Relaxed structures: Ba4PtAg2

Films of Ba4PtAg2 with (110) faces were cut to different thicknesses. Each has the bulk's composition, and bare surfaces. Indices refer to the conventional cell of the ordered crystal (C2/m). The in-plane lattice was held at the bulk's, and all atoms relaxed.

Ba4PtAg2 (C2/m), relaxed in PBEsol:
{"group": "C2/m", "cell": {"a": 16.655, "b": 4.699, "c": 6.834, "beta": 102.04}, "sites": [["Ag", "4i", 0.2377, 0, 0.3814], ["Ba", "4i", 0.0806, 0.5, 0.2688], ["Ba", "4i", 0.1539, 0, 0.8194], ["Pt", "2a", 0, 0, 0]]}

Ba4PtAg2 (C2/m), relaxed in r2SCAN+D3(BJ)-ATM:
{"group": "C2/m", "cell": {"a": 16.897, "b": 4.77, "c": 6.945, "beta": 102.34}, "sites": [["Ag", "4i", 0.2387, 0, 0.3816], ["Ba", "4i", 0.0813, 0.5, 0.2666], ["Ba", "4i", 0.1526, 0, 0.8163], ["Pt", "2a", 0, 0, 0]]}

The (110) surface of Ba4PtAg2 (C2/m), 4.5 Å film, relaxed in r2SCAN:
7
Lattice="7.0535 0.0078 0 -1.7804 8.6323 0 0 0 16.7873" pbc="T T F"
Ba 3.162 8.324 7.116
Ba 5.779 3.883 7.173
Ag 1.522 5.482 7.638
Pt 0.001 1.327 8.394
Ag 3.754 5.813 9.149
Ba -0.503 7.411 9.614
Ba 2.114 2.97 9.671

The (110) surface of Ba4PtAg2 (C2/m), 4.5 Å film, relaxed in PBEsol:
7
Lattice="6.8339 -0.0009 0 -1.7355 8.4768 0 0 0 16.7873" pbc="T T F"
Ba 3.101 8.138 7.046
Ba 5.477 3.82 7.258
Ag 1.539 5.266 7.535
Pt 0 1.303 8.394
Ag 3.559 5.816 9.253
Ba -0.379 7.261 9.529
Ba 1.997 2.944 9.741

The (110) surface of Ba4PtAg2 (C2/m), 4.5 Å film, relaxed in r2SCAN+D3(BJ)-ATM:
7
Lattice="6.948 -0.0171 0 -1.7842 8.5947 0 0 0 16.7873" pbc="T T F"
Ba 3.128 8.245 7.035
Ba 5.598 3.851 7.211
Ag 1.54 5.368 7.554
Pt -0.003 1.32 8.394
Ag 3.618 5.851 9.233
Ba -0.44 7.368 9.576
Ba 2.029 2.974 9.752

The (110) surface of Ba4PtAg2 (C2/m), 9.0 Å film, relaxed in r2SCAN:
14
Lattice="7.0535 0.0078 0 -1.7804 8.6323 0 0 0 21.3017" pbc="T T F"
Ba 3.669 8.09 6.658
Ag 1.759 5.24 7.45
Ba 5.321 3.778 7.47
Pt -0.161 1.323 8.447
Ba 0.002 7.581 9.099
Ag 3.512 6.152 9.452
Ba 1.633 3.266 10.217
Ba 5.425 0.723 11.084
Ag 1.765 6.47 11.85
Ba 5.276 5.041 12.203
Pt 0.165 2.658 12.855
Ba 1.737 0.212 13.832
Ag 3.519 7.382 13.852
Ba 1.609 4.532 14.643

The (110) surface of Ba4PtAg2 (C2/m), 9.0 Å film, relaxed in PBEsol:
14
Lattice="6.8339 -0.0009 0 -1.7355 8.4768 0 0 0 21.3017" pbc="T T F"
Ba 3.508 7.941 6.712
Ba 5.142 3.726 7.521
Ag 1.667 5.12 7.49
Pt -0.153 1.308 8.472
Ba -0.029 7.415 9.15
Ag 3.395 6.062 9.463
Ba 1.601 3.195 10.232
Ba 5.232 0.713 11.069
Ag 1.703 6.323 11.839
Ba 5.127 4.97 12.152
Pt 0.153 2.601 12.83
Ba 1.691 0.182 13.78
Ag 3.431 7.265 13.812
Ba 1.59 4.444 14.59

The (110) surface of Ba4PtAg2 (C2/m), 9.0 Å film, relaxed in r2SCAN+D3(BJ)-ATM:
14
Lattice="6.948 -0.0171 0 -1.7842 8.5947 0 0 0 21.3017" pbc="T T F"
Ba 3.584 8.026 6.63
Ag 1.696 5.187 7.449
Ba 5.209 3.732 7.454
Pt -0.155 1.319 8.435
Ba -0.029 7.535 9.103
Ag 3.449 6.111 9.446
Ba 1.604 3.243 10.226
Ba 5.334 0.702 11.075
Ag 1.705 6.428 11.856
Ba 5.183 5.004 12.199
Pt 0.146 2.642 12.867
Ba 1.729 0.212 13.847
Ag 3.458 7.352 13.853
Ba 1.57 4.513 14.672

The (110) surface of Ba4PtAg2 (C2/m), 13.5 Å film, relaxed in r2SCAN:
21
Lattice="7.0535 0.0078 0 -1.7804 8.6323 0 0 0 25.8161" pbc="T T F"
Ba 3.691 8.075 6.633
Ba 5.301 3.765 7.448
Ag 1.753 5.203 7.377
Pt -0.122 1.333 8.399
Ba 0.034 7.57 9.05
Ag 3.498 6.122 9.385
Ba 1.561 3.301 10.215
Ba 5.434 0.713 11.019
Ag 1.866 6.467 11.79
Ba 5.217 5.078 12.182
Pt 0.003 2.654 12.908
Ba 1.843 0.239 13.634
Ag 3.413 7.482 14.026
Ba 1.625 4.604 14.797
Ba 5.498 2.016 15.601
Ag 1.781 7.827 16.432
Ba 5.245 6.379 16.766
Pt 0.128 3.976 17.417
Ag 5.307 0.114 18.439
Ba 1.759 1.552 18.368
Ba 1.589 5.874 19.183

The (110) surface of Ba4PtAg2 (C2/m), 13.5 Å film, relaxed in PBEsol:
21
Lattice="6.8339 -0.0009 0 -1.7355 8.4768 0 0 0 25.8161" pbc="T T F"
Ba 3.521 7.927 6.732
Ba 5.134 3.709 7.542
Ag 1.666 5.075 7.47
Pt -0.098 1.314 8.452
Ba -0.006 7.389 9.149
Ag 3.394 6.023 9.445
Ba 1.543 3.224 10.271
Ba 5.234 0.711 11.028
Ag 1.792 6.316 11.82
Ba 5.075 5.006 12.2
Pt 0 2.606 12.908
Ba 1.758 0.205 13.616
Ag 3.305 7.372 13.996
Ba 1.599 4.5 14.788
Ba 5.29 1.987 15.545
Ag 1.704 7.665 16.371
Ba 5.104 6.299 16.667
Pt 0.097 3.898 17.364
Ag 5.168 0.136 18.346
Ba 1.699 1.502 18.274
Ba 1.576 5.761 19.085

The (110) surface of Ba4PtAg2 (C2/m), 13.5 Å film, relaxed in r2SCAN+D3(BJ)-ATM:
21
Lattice="6.948 -0.0171 0 -1.7842 8.5947 0 0 0 25.8161" pbc="T T F"
Ba 3.598 8.014 6.612
Ba 5.192 3.72 7.438
Ag 1.689 5.152 7.388
Pt -0.12 1.328 8.393
Ba -0.006 7.52 9.061
Ag 3.439 6.081 9.389
Ba 1.539 3.273 10.223
Ba 5.332 0.694 11.012
Ag 1.795 6.418 11.797
Ba 5.132 5.042 12.184
Pt -0.006 2.641 12.908
Ba 1.803 0.222 13.632
Ag 3.356 7.442 14.019
Ba 1.604 4.571 14.804
Ba 5.396 1.992 15.593
Ag 1.712 7.778 16.428
Ba 5.157 6.339 16.755
Pt 0.107 3.954 17.423
Ag 5.246 0.113 18.428
Ba 1.743 1.545 18.378
Ba 1.553 5.846 19.204
